Relaxed structures: LaSmCuO4

In LaSmCuO4, every La atom was replaced by Y, Lu or Bi. Each began in the structure of LaSmCuO4, and the atoms and the lattice relaxed within its symmetry.

YSmCuO4 (I4mm), held on the lattice of LaSmCuO4, spin-polarized, relaxed in PBE (VASP):
{"group": "I4mm", "cell": {"a": 3.97, "c": 12.329}, "sites": [["Cu", "2a", 0, 0, 0.0014], ["O", "4b", 0, 0.5, 0.2466], ["O", "4b", 0, 0.5, 0.4989], ["Sm", "2a", 0, 0, 0.3522], ["Y", "2a", 0, 0, 0.6555]]}
